Au3In2Sb (C2/m)

This crystal was built from Au3In2Sn (C2; itself made from Au5Sn by substitution) by replacing Sn by Sb.

How was it computed?
We optimised the atoms and lattice with plane-wave PBEsol in VASP, keeping the symmetry. For comparison we relaxed it with the machine-learned potential PET-OMAD-S.

Computing times, on virtual CPUs of a shared server
Method | k-points | One run
PBEsol (VASP) | 8×8×7 | 2.9 min on 2 CPUs
revTPSS (VASP) | 8×8×7 | 3.1 min on 8 CPUs
PET-OMAD-S | n/a | under 1 s on 1 CPU
One run is the wall time to compute the 6-atom cell from scratch, at fixed geometry with those k-points, plus any analysis of its bands, orbitals and charges, which differs between methods.

The density of states is a broadened average over interpolated bands, and can be 20% or more from the value at the Fermi level itself.

Where are the atoms?
The crystal is monoclinic (C2/m). Its primitive cell in fractional coordinates:
a, b, c = 5.061, 5.061, 5.767 Å; α, β, γ = 103.05°, 103.05°, 62.31°
In 0.7439 0.5772 0.4565
In 0.4228 0.2561 0.5435
Sb 0.0833 0.9167 0
Au 0.7442 0.5775 0.9671
Au 0.0833 0.9167 0.5
Au 0.4225 0.2558 0.0329

What does the calculation predict?
Formation energy (eV/atom): PBEsol gives −0.042, PET-OMAD-S gives −0.039
Volume per atom (Å³): PBEsol gives 21.02, PET-OMAD-S gives 20.94
Density of states at E_F (states/eV per atom): PBEsol gives 0.36

It has no band gap in PBEsol.

What is known of its stability?
At 0 K, PET-OMAD-S finds almost no stiffness against one strain.